Computed properties of Sr2AuSbO6 (C2/m)

Sr2AuSbO6 was modelled from Sr2AuBiO6 (C2/m) by replacing Bi by Sb.

Method
Structure relaxed by r2SCAN in the program VASP. Relaxed separately: the hybrid HSE06 (VASP) and PBEsol (VASP).

Computing times, on virtual CPUs of a shared AMD EPYC server
Method | k-points | One run
r2SCAN (VASP) | 5×5×5 | not given
PBEsol (VASP) | 5×5×5 | not given
SCAN (GPAW) | 5×5×5 | 17 min on 4 CPUs
HSEsol (VASP) | 3×3×3 | not given
HSE06 (VASP) | 3×3×3 | not given
One run is the wall time to compute the 10-atom cell from scratch, at fixed geometry with those k-points, plus any analysis of its bands, orbitals and charges, which differs between methods. Semilocal runs correct the energies, forces and stresses of HSEsol (VASP) and HSE06 (VASP) for a coarse k-mesh, and a single run's time leaves them out.

Spin-orbit coupling is left out of the properties listed below, though the crystal holds Sb. The HSE06 k-mesh is coarse, which can put its gap about 0.05 eV off.

Structure
The crystal is monoclinic (C2/m). Its primitive cell in extended XYZ format, in Å:
10
Lattice="5.5268 -2.7221 0.0487 5.5268 2.7221 0.0487 -1.9163 0 4.7398" pbc="T T T"
O 1.442 0 1.3
O 7.695 0 3.537
O 4.785 -1.334 3.888
O 4.353 1.334 0.949
O 4.353 -1.334 0.949
O 4.785 1.334 3.888
Sr 1.403 0 3.745
Sr 7.734 0 1.092
Au 4.569 0 2.419
Sb 0 0 0

Sr has 8 O at 2.44 to 2.97 Å; Sb has 6 O at 1.94 to 2.03 Å; Au has 4 O at 2.00 Å.

Properties
Property | r2SCAN | HSE06 | PBEsol
Band gap (eV) | 2.25 | 3.57 | 1.96
Formation energy (eV/atom) | −2.036 | −1.833 | −1.910
Volume per atom (Å³) | 14.31 | 14.29 | 14.21
Mean static permittivity | n/a | n/a | 13.6
Bulk modulus (GPa) | 120 | n/a | 116
Harmonic-mean electron mass (m_e) | n/a | 2.531 | n/a

In r2SCAN the valence edge is mainly O p and Au d; the conduction edge is mainly O p and Au d. PBEsol+D3(BJ) in the program GPAW disagrees on the harmonic-mean electron mass, giving 3.794 m_e. Local-orbital PBEsol in the program SIESTA disagrees on the harmonic-mean electron mass, giving 3.579 m_e.

Stability
At 0 K, PBEsol finds no imaginary vibration at the zone centre.